Ca2La2Zn2Al (R-3m)

This crystal was modelled from Ca4Zn2Al (R-3m) by making a 2 + 2 superlattice of Ca and La (0001) planes (on the ordered crystal's own axes).

Method
The geometry is from r2SCAN (our DFT code, 500 eV cutoff) under symmetry constraints. Values from the hybrid HSE06 (our DFT code), PBEsol (our DFT code) and the machine-learned potential PET-OMat-S follow a separate relaxation.

Computing times, on virtual CPUs of a shared AMD EPYC server
Method | k-points | One run
r2SCAN (our DFT code) | 8×8×8 | 81 s on 1 CPU
r2SCAN (VASP) | 8×8×8 | not given
PBEsol (our DFT code) | 8×8×8 | 50 s on 1 CPU
TM (VASP) | 8×8×8 | not given
r2SCAN+SOC (our DFT code) | 8×8×8 | 88 s on 2 CPUs
HSE06 (our DFT code) | 8×8×8 | 82 s on 12 CPUs
HISS (our DFT code) | 8×8×8 | 1.7 min on 12 CPUs
PET-OMat-S | n/a | under 1 s on 1 CPU
One run is the wall time to compute the 7-atom cell from scratch, at fixed geometry with those k-points, plus any analysis of its bands, orbitals and charges, which differs between methods.

HSE06 tends to make a metal's bands too wide and its moments too large, so a GGA is often nearer to measurement. The density of states is a broadened average over interpolated bands, and can be 20% or more from the value at the Fermi level itself.

Structure
Trigonal, R-3m (No. 166, hexagonal axes), with a = 5.199 Å, c = 25.660 Å
Al 3a (0, 0, 0)
La 6c (0, 0, 0.1259)
Ca 6c (0, 0, 0.3752)
Zn 6c (0, 0, 0.2523)

Properties
Property | Method and value
Formation energy (eV/atom) | r2SCAN gives −0.168, HSE06 gives −0.146, PBEsol gives −0.121, PET-OMat-S gives −0.157
Volume per atom (Å³) | r2SCAN gives 28.61, HSE06 gives 29.53, PBEsol gives 27.10, PET-OMat-S gives 28.77
Bulk modulus (GPa) | PET-OMat-S gives 30
Density of states within 0.4 eV of E_F (states/eV per atom) | r2SCAN gives 0.96, HSE06 gives 0.86, PBEsol gives 1.03

It has no band gap in r2SCAN. It has none in HSE06 or HISS either.

Stability
At 0 K, PET-OMat-S finds no imaginary vibration in a supercell of 28 atoms.